Trigonal BaIr2Cd from first principles

This crystal was built from BaRh2Zn (R-3m) by replacing Zn by Cd, then replacing Rh by Ir.

r2SCAN: meta-GGA DFT (our DFT code), gave the structure
HSE06: hybrid DFT (our DFT code), relaxed for itself
PBEsol: plane-wave DFT (our DFT code), relaxed for itself
PET-OMat-S: machine-learned potential, relaxed for itself

Computing times, on virtual CPUs of a shared AMD EPYC server
Method | k-points | One run
r2SCAN (our DFT code) | 9×9×9 | 42 s on 1 CPU
PBEsol (our DFT code) | 9×9×9 | 35 s on 1 CPU
rMS-RPBEl (VASP) | 9×9×9 | not given
r2SCAN (our DFT code, second run) | 9×9×9 | 42 s on 1 CPU
HSE06 (our DFT code) | 9×9×9 | 65 s on 8 CPUs
PET-OMat-S | n/a | under 1 s on 1 CPU
One run is the wall time to compute the 4-atom cell from scratch, at fixed geometry with those k-points, plus any analysis of its bands, orbitals and charges, which differs between methods.

The Fermi velocity is from interpolated bands, which at times puts it 10 to 20% too low. HSE06 tends to make a metal's bands too wide and its moments too large, so a GGA is often nearer to measurement. The density of states is a broadened average over interpolated bands, and can be 20% or more from the value at the Fermi level itself.

The crystal is trigonal (R-3m). Its primitive cell in extended XYZ format, in Å:
4
Lattice="2.3176 4.0142 0 -2.3176 4.0142 0 0 -2.6762 5.5868" pbc="T T T"
Cd 0 2.676 2.793
Ir 0 0 2.928
Ir 0 5.352 2.659
Ba 0 0 0

Property | r2SCAN | HSE06 | PBEsol | PET-OMat-S
Formation energy (eV/atom) | −0.123 | −0.093 | 0.005 | −0.024
Volume per atom (Å³) | 25.99 | 25.85 | 25.38 | 26.95
Bulk modulus (GPa) | n/a | 86 | 88 | 75
Density of states at E_F (states/eV per atom) | 0.61 | 0.32 | 0.67 | n/a
Shear modulus (GPa) | n/a | 30 | 32 | 23
Highest phonon at Γ (cm⁻¹) | 218 | 220 | 222 | 214
Mean Fermi velocity (10⁵ m/s) | 3.3 | 6.8 | 3.0 | n/a

It has no band gap in r2SCAN, and the states at the Fermi level are mainly Ir d. It has none in HSE06 either.

At 0 K, r2SCAN finds no imaginary vibration at the zone centre.